Pt3Ag5 (Pm)

Pt3Ag5 was derived from Au3Ag5 (Pm; itself made from Ag by substitution) by replacing Au by Pt.

How was it computed?
PBEsol: plane-wave DFT (VASP), gave the structure
SevenNet-0: machine-learned potential, relaxed for itself

Computing times, on virtual CPUs of a shared server
Method | k-points | One run
PBEsol (VASP) | 6×14×6 | 3.8 min on 2 CPUs
SevenNet-0 | n/a | under 1 s on 1 CPU
One run is the wall time to compute the 8-atom cell from scratch, at fixed geometry with those k-points, plus any analysis of its bands, orbitals and charges, which differs between methods.

The density of states is a broadened average over interpolated bands, and can be 20% or more from the value at the Fermi level itself.

What does the calculation predict?
Property | Method and value
Formation energy (eV/atom) | PBEsol gives 0.014, SevenNet-0 gives 0.032
Volume per atom (Å³) | PBEsol gives 15.91, SevenNet-0 gives 16.95
Bulk modulus (GPa) | SevenNet-0 gives 131
Density of states at E_F (states/eV per atom) | PBEsol gives 0.49

It has no band gap in PBEsol, and the states at the Fermi level are mainly Pt d.

What is known of its stability?
At 0 K, SevenNet-0 finds no imaginary vibration in a supercell of 16 atoms.

Where are the atoms?
The crystal is monoclinic (Pm). Its primitive cell in POSCAR format:
Pt3Ag5
1.0
-0.35 0 6.6855
0 -2.7777 0
6.8513 0 0.0189
Ag Pt
5 3
Direct
0.5443 0.5 0.7097
0.2931 0 0.9548
0.2086 0 0.5376
0.9539 0.5 0.7959
0.7936 0 0.4576
0.7095 0 0.0553
0.4543 0.5 0.2862
0.0427 0.5 0.2029